Relaxed structures: HgTe

In HgTe, one Te atom in 18 was replaced by As or Sb. All runs used one cell of 36 atoms, in which the atoms and the lattice relaxed.

HgTe (P3m1), relaxed in PBEsol (Quantum ESPRESSO):
{"group": "P3m1", "cell": {"a": 4.608, "c": 7.572}, "sites": [["Hg", "1b", "1/3", "2/3", 0.9994], ["Hg", "1c", "2/3", "1/3", 0.4995], ["Te", "1b", "1/3", "2/3", 0.6255], ["Te", "1c", "2/3", "1/3", 0.1256]]}

HgTe (started in P3m1), relaxed in r2SCAN (VASP):
{"group": "P6_3mc", "cell": {"a": 4.644, "c": 7.638}, "sites": [["Hg", "2b", "1/3", "2/3", 0.9993], ["Te", "2b", "1/3", "2/3", 0.6257]]}

As substituting for Te in HgTe (P3m1), 1 in 18, relaxed in PBEsol (Quantum ESPRESSO):
{"group": "R3m", "cell": {"a": 13.744, "c": 22.65}, "sites": [["As", "3a", 0, 0, 0.0138], ["Hg", "3a", 0, 0, 0.2229], ["Hg", "3a", 0, 0, 0.5547], ["Hg", "3a", 0, 0, 0.9004], ["Hg", "9b", 0.2031, 0.1015, 0.0531], ["Hg", "9b", 0.2211, 0.4423, 0.0539], ["Hg", "9b", 0.2222, 0.4444, 0.39], ["Hg", "18c", 0, 0.3336, 0.5562], ["Te", "3a", 0, 0, 0.3473], ["Te", "3a", 0, 0, 0.6796], ["Te", "9b", 0.2187, 0.1093, 0.8477], ["Te", "9b", 0.2219, 0.4439, 0.1794], ["Te", "9b", 0.2222, 0.4443, 0.8456], ["Te", "18c", 0.0035, 0.3342, 0.6808]]}

As substituting for Te in HgTe (P3m1), 1 in 18, relaxed in r2SCAN (VASP):
{"group": "R3m", "cell": {"a": 13.848, "c": 22.85}, "sites": [["As", "3a", 0, 0, 0.0138], ["Hg", "3a", 0, 0, 0.2229], ["Hg", "3a", 0, 0, 0.5547], ["Hg", "3a", 0, 0, 0.9009], ["Hg", "9b", 0.2021, 0.101, 0.0532], ["Hg", "9b", 0.221, 0.4421, 0.0537], ["Hg", "9b", 0.2222, 0.1111, 0.7236], ["Hg", "18c", 0.0001, 0.3333, 0.8896], ["Te", "3a", 0, 0, 0.3472], ["Te", "3a", 0, 0, 0.6795], ["Te", "9b", 0.2188, 0.1094, 0.8477], ["Te", "9b", 0.222, 0.444, 0.1793], ["Te", "9b", 0.2221, 0.4442, 0.8457], ["Te", "18c", 0.0033, 0.334, 0.6807]]}

Sb substituting for Te in HgTe (P3m1), 1 in 18, relaxed in PBEsol (Quantum ESPRESSO):
{"group": "R3m", "cell": {"a": 13.794, "c": 22.733}, "sites": [["Hg", "3a", 0, 0, 0.2224], ["Hg", "3a", 0, 0, 0.5547], ["Hg", "3a", 0, 0, 0.8946], ["Hg", "9b", 0.2131, 0.1066, 0.0562], ["Hg", "9b", 0.2215, 0.4431, 0.0542], ["Hg", "9b", 0.222, 0.4441, 0.3887], ["Hg", "18c", 0.0003, 0.3349, 0.2229], ["Sb", "3a", 0, 0, 0.014], ["Te", "3a", 0, 0, 0.3471], ["Te", "3a", 0, 0, 0.6794], ["Te", "9b", 0.2204, 0.1102, 0.8461], ["Te", "9b", 0.2214, 0.4428, 0.8477], ["Te", "9b", 0.222, 0.4441, 0.1795], ["Te", "18c", 0.002, 0.3335, 0.6806]]}

Sb substituting for Te in HgTe (P3m1), 1 in 18, relaxed in r2SCAN (VASP):
{"group": "R3m", "cell": {"a": 13.9, "c": 22.937}, "sites": [["Hg", "3a", 0, 0, 0.2223], ["Hg", "3a", 0, 0, 0.5546], ["Hg", "3a", 0, 0, 0.8952], ["Hg", "9b", 0.2124, 0.1062, 0.0562], ["Hg", "9b", 0.2215, 0.443, 0.0541], ["Hg", "9b", 0.2221, 0.4442, 0.3889], ["Hg", "18c", 0.0004, 0.335, 0.2229], ["Sb", "3a", 0, 0, 0.014], ["Te", "3a", 0, 0, 0.347], ["Te", "3a", 0, 0, 0.6794], ["Te", "9b", 0.2205, 0.1102, 0.8461], ["Te", "9b", 0.2214, 0.4427, 0.8477], ["Te", "9b", 0.222, 0.4441, 0.1794], ["Te", "18c", 0.0001, 0.3352, 0.3472]]}
